Relaxed structures: Sc2ZrN3

A uniaxial stress strained Sc2ZrN3 along [010]. Positive strain is tensile. The atoms and the rest of the lattice relaxed, so that the only stress is the imposed one.

Sc2ZrN3 (Immm), relaxed in LDA (CP2K):
{"group": "Immm", "cell": {"a": 3.157, "b": 4.452, "c": 9.464}, "sites": [["N", "2d", 0, 0.5, 0], ["N", "4j", 0, 0.5, 0.3336], ["Sc", "4i", 0, 0, 0.3322], ["Zr", "2a", 0, 0, 0]]}

Sc2ZrN3 (Immm), -0.5% uniaxial strain along [010], relaxed in r2SCAN (our DFT code):
{"group": "Immm", "cell": {"a": 3.206, "b": 4.494, "c": 9.615}, "sites": [["N", "2d", 0, 0.5, 0], ["N", "4j", 0, 0.5, 0.3341], ["Sc", "4i", 0, 0, 0.332], ["Zr", "2a", 0, 0, 0]]}

Sc2ZrN3 (Immm), -0.5% uniaxial strain along [010], relaxed in PBEsol (our DFT code):
{"group": "Immm", "cell": {"a": 3.183, "b": 4.462, "c": 9.544}, "sites": [["N", "2d", 0, 0.5, 0], ["N", "4j", 0, 0.5, 0.3338], ["Sc", "4i", 0, 0, 0.3321], ["Zr", "2a", 0, 0, 0]]}

Sc2ZrN3 (Immm), -0.5% uniaxial strain along [010], relaxed in HSE12s (our DFT code):
{"group": "Immm", "cell": {"a": 3.187, "b": 4.476, "c": 9.562}, "sites": [["N", "2d", 0, 0.5, 0], ["N", "4j", 0, 0.5, 0.3341], ["Sc", "4i", 0, 0, 0.332], ["Zr", "2a", 0, 0, 0]]}

Sc2ZrN3 (Immm), -0.5% uniaxial strain along [010], relaxed in HSE06 (our DFT code):
{"group": "Immm", "cell": {"a": 3.192, "b": 4.483, "c": 9.578}, "sites": [["N", "2d", 0, 0.5, 0], ["N", "4j", 0, 0.5, 0.3342], ["Sc", "4i", 0, 0, 0.3321], ["Zr", "2a", 0, 0, 0]]}

Sc2ZrN3 (Immm), -0.5% uniaxial strain along [010], relaxed in LDA (CP2K):
{"group": "Immm", "cell": {"a": 3.159, "b": 4.429, "c": 9.473}, "sites": [["N", "2d", 0, 0.5, 0], ["N", "4j", 0, 0.5, 0.3337], ["Sc", "4i", 0, 0, 0.3321], ["Zr", "2a", 0, 0, 0]]}

Sc2ZrN3 (Immm), -1% uniaxial strain along [010], relaxed in r2SCAN (our DFT code):
{"group": "Immm", "cell": {"a": 3.209, "b": 4.471, "c": 9.625}, "sites": [["N", "2d", 0, 0.5, 0], ["N", "4j", 0, 0.5, 0.3341], ["Sc", "4i", 0, 0, 0.3319], ["Zr", "2a", 0, 0, 0]]}

Sc2ZrN3 (Immm), -1% uniaxial strain along [010], relaxed in PBEsol (our DFT code):
{"group": "Immm", "cell": {"a": 3.185, "b": 4.44, "c": 9.553}, "sites": [["N", "2d", 0, 0.5, 0], ["N", "4j", 0, 0.5, 0.3338], ["Sc", "4i", 0, 0, 0.332], ["Zr", "2a", 0, 0, 0]]}

Sc2ZrN3 (Immm), -1% uniaxial strain along [010], relaxed in HSE12s (our DFT code):
{"group": "Immm", "cell": {"a": 3.19, "b": 4.453, "c": 9.573}, "sites": [["N", "2d", 0, 0.5, 0], ["N", "4j", 0, 0.5, 0.3341], ["Sc", "4i", 0, 0, 0.332], ["Zr", "2a", 0, 0, 0]]}

Sc2ZrN3 (Immm), -1% uniaxial strain along [010], relaxed in HSE06 (our DFT code):
{"group": "Immm", "cell": {"a": 3.196, "b": 4.461, "c": 9.588}, "sites": [["N", "2d", 0, 0.5, 0], ["N", "4j", 0, 0.5, 0.3342], ["Sc", "4i", 0, 0, 0.332], ["Zr", "2a", 0, 0, 0]]}

Sc2ZrN3 (Immm), -1% uniaxial strain along [010], relaxed in LDA (CP2K):
{"group": "Immm", "cell": {"a": 3.162, "b": 4.407, "c": 9.482}, "sites": [["N", "2d", 0, 0.5, 0], ["N", "4j", 0, 0.5, 0.3337], ["Sc", "4i", 0, 0, 0.332], ["Zr", "2a", 0, 0, 0]]}

Sc2ZrN3 (Immm), -1.5% uniaxial strain along [010], relaxed in r2SCAN (our DFT code):
{"group": "Immm", "cell": {"a": 3.212, "b": 4.449, "c": 9.635}, "sites": [["N", "2d", 0, 0.5, 0], ["N", "4j", 0, 0.5, 0.3341], ["Sc", "4i", 0, 0, 0.3318], ["Zr", "2a", 0, 0, 0]]}

Sc2ZrN3 (Immm), -1.5% uniaxial strain along [010], relaxed in PBEsol (our DFT code):
{"group": "Immm", "cell": {"a": 3.188, "b": 4.418, "c": 9.562}, "sites": [["N", "2d", 0, 0.5, 0], ["N", "4j", 0, 0.5, 0.3339], ["Sc", "4i", 0, 0, 0.332], ["Zr", "2a", 0, 0, 0]]}

Sc2ZrN3 (Immm), -1.5% uniaxial strain along [010], relaxed in HSE12s (our DFT code):
{"group": "Immm", "cell": {"a": 3.193, "b": 4.431, "c": 9.583}, "sites": [["N", "2d", 0, 0.5, 0], ["N", "4j", 0, 0.5, 0.3341], ["Sc", "4i", 0, 0, 0.3319], ["Zr", "2a", 0, 0, 0]]}

Sc2ZrN3 (Immm), -1.5% uniaxial strain along [010], relaxed in HSE06 (our DFT code):
{"group": "Immm", "cell": {"a": 3.199, "b": 4.438, "c": 9.598}, "sites": [["N", "2d", 0, 0.5, 0], ["N", "4j", 0, 0.5, 0.3342], ["Sc", "4i", 0, 0, 0.3319], ["Zr", "2a", 0, 0, 0]]}

Sc2ZrN3 (Immm), -1.5% uniaxial strain along [010], relaxed in LDA (CP2K):
{"group": "Immm", "cell": {"a": 3.165, "b": 4.385, "c": 9.491}, "sites": [["N", "2d", 0, 0.5, 0], ["N", "4j", 0, 0.5, 0.3337], ["Sc", "4i", 0, 0, 0.3319], ["Zr", "2a", 0, 0, 0]]}

Sc2ZrN3 (Immm), -1.5% uniaxial strain along [010], other dimensions held, relaxed in r2SCAN (our DFT code):
{"group": "Immm", "cell": {"a": 3.203, "b": 4.449, "c": 9.605}, "sites": [["N", "2d", 0, 0.5, 0], ["N", "4j", 0, 0.5, 0.334], ["Sc", "4i", 0, 0, 0.3319], ["Zr", "2a", 0, 0, 0]]}

Sc2ZrN3 (Immm), -1.5% uniaxial strain along [010], other dimensions held, relaxed in PBEsol (our DFT code):
{"group": "Immm", "cell": {"a": 3.18, "b": 4.418, "c": 9.535}, "sites": [["N", "2d", 0, 0.5, 0], ["N", "4j", 0, 0.5, 0.3337], ["Sc", "4i", 0, 0, 0.332], ["Zr", "2a", 0, 0, 0]]}

Sc2ZrN3 (Immm), -1.5% uniaxial strain along [010], other dimensions held, relaxed in HSE12s (our DFT code):
{"group": "Immm", "cell": {"a": 3.184, "b": 4.431, "c": 9.553}, "sites": [["N", "2d", 0, 0.5, 0], ["N", "4j", 0, 0.5, 0.334], ["Sc", "4i", 0, 0, 0.3319], ["Zr", "2a", 0, 0, 0]]}

Sc2ZrN3 (Immm), -1.5% uniaxial strain along [010], other dimensions held, relaxed in HSE06 (our DFT code):
{"group": "Immm", "cell": {"a": 3.19, "b": 4.438, "c": 9.568}, "sites": [["N", "2d", 0, 0.5, 0], ["N", "4j", 0, 0.5, 0.3341], ["Sc", "4i", 0, 0, 0.3319], ["Zr", "2a", 0, 0, 0]]}

Sc2ZrN3 (Immm), -1.5% uniaxial strain along [010], other dimensions held, relaxed in LDA (CP2K):
{"group": "Immm", "cell": {"a": 3.157, "b": 4.385, "c": 9.465}, "sites": [["N", "2d", 0, 0.5, 0], ["N", "4j", 0, 0.5, 0.3336], ["Sc", "4i", 0, 0, 0.3319], ["Zr", "2a", 0, 0, 0]]}
